Ga2AlPAs2 (Pm)

The starting structure is that of GaAs (F-43m), with 1/3 of the Ga replaced by Al and 1/3 of the As replaced by P in one ordered arrangement.

We optimised the atoms and lattice with plane-wave PBEsol in VASP, keeping the symmetry. We then ran the hybrid HSE06@PBE (GPAW) and rSCAN (GPAW) on the result. For comparison we relaxed it with the machine-learned potential PET-MAD-S 1.6.

Computing times, on virtual CPUs of a shared server
Method | k-points | One run
PBEsol (VASP) | 4×7×3 | not given
rSCAN (GPAW) | 4×7×3 | 4.9 min on 2 CPUs
HSE06@PBE (GPAW) | 2×4×2 | 98 s on 2 CPUs
PET-MAD-S 1.6 | n/a | under 1 s on 1 CPU
One run is the wall time to compute the 12-atom cell from scratch, at fixed geometry with those k-points, plus any analysis of its bands, orbitals and charges, which differs between methods.

The formation energy's elemental references include orthorhombic P.

Property | Method and value
Band gap (eV) | PBEsol gives 1.01, HSE06@PBE gives 1.87, rSCAN gives 1.55
Formation energy (eV/atom) | PBEsol gives −0.386, PET-MAD-S 1.6 gives −0.526
Volume per atom (Å³) | PBEsol gives 21.88, PET-MAD-S 1.6 gives 21.99
Bulk modulus (GPa) | PET-MAD-S 1.6 gives 69
Harmonic-mean electron mass (m_e) | PBEsol gives 0.077
Harmonic-mean hole mass (m_e) | PBEsol gives 0.16

In PBEsol the gap is direct; the valence edge is mainly As p; the conduction edge is mainly Ga s and As s.

At 0 K, PET-MAD-S 1.6 finds no imaginary vibration in a supercell of 48 atoms.

Monoclinic, Pm (No. 6), with a = 6.851 Å, b = 3.958 Å, c = 9.683 Å, β = 90.0°
Al 1a (0.660, 0, 0.336), 1b (0.174, 1/2, 0.331)
P 1a (0.331, 0, 0.413), 1b (0.168, 1/2, 0.086)
Ga 1a (0.008, 0, 0.006), 1a (0.332, 0, 0.658), 1b (0.492, 1/2, 0.000), 1b (0.834, 1/2, 0.670)
As 1a (0.003, 0, 0.753), 1a (0.666, 0, 0.083), 1b (0.497, 1/2, 0.747), 1b (0.836, 1/2, 0.417)